Relaxed structures: SrTe

In SrTe, every Sr atom was replaced by Ca, Zn or Ge. Each began in the structure of SrTe, and the atoms and the lattice relaxed within its symmetry.

CaTe (Fm-3m), held on the lattice of SrTe, relaxed in PBEsol (VASP):
{"group": "Fm-3m", "cell": {"a": 6.615}, "sites": [["Ca", "4a", 0, 0, 0], ["Te", "4b", 0, 0, 0.5]]}
